Crystal record: HfZrW2V4Ge4 (I4mm)

HfZrW2V4Ge4 was modelled from HfTaV2Ge2 (P4mm) by replacing 50% of the Hf by Zr in an ordered pattern, then replacing Ta by W.

Structure relaxed by r2SCAN in our DFT code. Relaxed separately: the hybrid HSE06 (our DFT code), PBEsol (our DFT code) and the machine-learned potential PET-OMat-S.

Computing times, on virtual CPUs of a shared AMD EPYC server
Method | k-points | One run
r2SCAN (our DFT code) | 6×6×6 | 56 s on 1 CPU
PBEsol (our DFT code) | 6×6×6 | 47 s on 1 CPU
SCAN (VASP) | 6×6×6 | not given
HSE06 (our DFT code) | 6×6×6 | 73 s on 8 CPUs
HISS (our DFT code) | 6×6×6 | 70 s on 8 CPUs
PET-OMat-S | n/a | under 1 s on 1 CPU
One run is the wall time to compute the 12-atom cell from scratch, at fixed geometry with those k-points, plus any analysis of its bands, orbitals and charges, which differs between methods.

HSE06 tends to make a metal's bands too wide and its moments too large, so a GGA is often nearer to measurement. The density of states is a broadened average over interpolated bands, and can be 20% or more from the value at the Fermi level itself.

Formation energy (eV/atom): r2SCAN gives −0.359, HSE06 gives −0.429, PBEsol gives −0.368, PET-OMat-S gives −0.324
Volume per atom (Å³): r2SCAN gives 15.41, HSE06 gives 15.31, PBEsol gives 15.12, PET-OMat-S gives 15.70
Density of states within 0.4 eV of E_F (states/eV per atom): r2SCAN gives 0.55, HSE06 gives 0.38, PBEsol gives 0.61
Highest phonon at Γ (cm⁻¹): r2SCAN gives 325, HSE06 gives 348, PBEsol gives 328, PET-OMat-S gives 310

It has no band gap in r2SCAN, and the states at the Fermi level are mainly V d and W d. It has none in HSE06 or HISS either.

At 0 K, r2SCAN finds no imaginary vibration at the zone centre, though PBEsol finds almost no stiffness against one strain.

The crystal is tetragonal (I4mm). Its primitive cell in fractional coordinates:
a, b, c = 5.094, 5.094, 7.986 Å; α, β, γ = 108.6°, 108.6°, 90°
V 0.0663 0.0663 0.6321
V 0.5658 0.5658 0.6321
V 0.5658 0.0663 0.6321
V 0.0663 0.5658 0.6321
Ge 0.1891 0.1891 0.3783
Ge 0.6888 0.6888 0.3776
Ge 0.4443 0.9443 0.8885
Ge 0.9443 0.4443 0.8885
Zr 0.9994 0.9994 0.9987
Hf 0.4992 0.4992 0.9983
W 0.1366 0.6366 0.2732
W 0.6366 0.1366 0.2732